Relaxed structures: AuIn2

Biaxial strain was applied to AuIn2 in the (001) plane. Positive strain is tensile. The atoms and the rest of the lattice relaxed, so that the only stress is the imposed one.

AuIn2 (Fm-3m), relaxed in PBEsol (GPAW):
{"group": "Fm-3m", "cell": {"a": 6.522}, "sites": [["Au", "4a", 0, 0, 0], ["In", "8c", 0.25, 0.25, 0.25]]}

AuIn2 (Fm-3m), -1% biaxial strain in the (001) plane, relaxed in PBEsol (GPAW):
{"group": "I4/mmm", "cell": {"a": 4.566, "c": 6.593}, "sites": [["Au", "2a", 0, 0, 0], ["In", "4d", 0, 0.5, 0.25]]}

AuIn2 (Fm-3m), -1% biaxial strain in the (001) plane, relaxed in PBE (CP2K):
{"group": "I4/mmm", "cell": {"a": 4.682, "c": 6.763}, "sites": [["Au", "2a", 0, 0, 0], ["In", "4d", 0, 0.5, 0.25]]}

AuIn2 (Fm-3m), -0.5% biaxial strain in the (001) plane, relaxed in PBEsol (GPAW):
{"group": "I4/mmm", "cell": {"a": 4.589, "c": 6.557}, "sites": [["Au", "2a", 0, 0, 0], ["In", "4d", 0, 0.5, 0.25]]}

AuIn2 (Fm-3m), -0.5% biaxial strain in the (001) plane, relaxed in PBEsol+D3(BJ) (VASP):
{"group": "I4/mmm", "cell": {"a": 4.538, "c": 6.484}, "sites": [["Au", "2a", 0, 0, 0], ["In", "4d", 0, 0.5, 0.25]]}

AuIn2 (Fm-3m), -0.5% biaxial strain in the (001) plane, relaxed in PBE (CP2K):
{"group": "I4/mmm", "cell": {"a": 4.706, "c": 6.726}, "sites": [["Au", "2a", 0, 0, 0], ["In", "4d", 0, 0.5, 0.25]]}

AuIn2 (Fm-3m), +0.5% biaxial strain in the (001) plane, relaxed in PBEsol (GPAW):
{"group": "I4/mmm", "cell": {"a": 4.635, "c": 6.489}, "sites": [["Au", "2a", 0, 0, 0], ["In", "4d", 0, 0.5, 0.25]]}

AuIn2 (Fm-3m), +0.5% biaxial strain in the (001) plane, relaxed in PBEsol+D3(BJ) (VASP):
{"group": "I4/mmm", "cell": {"a": 4.584, "c": 6.417}, "sites": [["Au", "2a", 0, 0, 0], ["In", "4d", 0, 0.5, 0.25]]}

AuIn2 (Fm-3m), +0.5% biaxial strain in the (001) plane, relaxed in PBE (CP2K):
{"group": "I4/mmm", "cell": {"a": 4.753, "c": 6.653}, "sites": [["Au", "2a", 0, 0, 0], ["In", "4d", 0, 0.5, 0.25]]}

AuIn2 (Fm-3m), +1% biaxial strain in the (001) plane, relaxed in PBEsol (GPAW):
{"group": "I4/mmm", "cell": {"a": 4.658, "c": 6.455}, "sites": [["Au", "2a", 0, 0, 0], ["In", "4d", 0, 0.5, 0.25]]}

AuIn2 (Fm-3m), +1% biaxial strain in the (001) plane, relaxed in PBEsol+D3(BJ) (VASP):
{"group": "I4/mmm", "cell": {"a": 4.607, "c": 6.384}, "sites": [["Au", "2a", 0, 0, 0], ["In", "4d", 0, 0.5, 0.25]]}

AuIn2 (Fm-3m), +1% biaxial strain in the (001) plane, relaxed in PBE (CP2K):
{"group": "I4/mmm", "cell": {"a": 4.777, "c": 6.619}, "sites": [["Au", "2a", 0, 0, 0], ["In", "4d", 0, 0.5, 0.25]]}

AuIn2 (Fm-3m), +1% biaxial strain in the (001) plane, other dimensions held, relaxed in PBEsol (GPAW):
{"group": "I4/mmm", "cell": {"a": 4.658, "c": 6.522}, "sites": [["Au", "2a", 0, 0, 0], ["In", "4d", 0, 0.5, 0.25]]}

AuIn2 (Fm-3m), +1% biaxial strain in the (001) plane, other dimensions held, relaxed in PBEsol+D3(BJ) (VASP):
{"group": "I4/mmm", "cell": {"a": 4.607, "c": 6.45}, "sites": [["Au", "2a", 0, 0, 0], ["In", "4d", 0, 0.5, 0.25]]}

AuIn2 (Fm-3m), +1% biaxial strain in the (001) plane, other dimensions held, relaxed in PBE (CP2K):
{"group": "I4/mmm", "cell": {"a": 4.777, "c": 6.689}, "sites": [["Au", "2a", 0, 0, 0], ["In", "4d", 0, 0.5, 0.25]]}
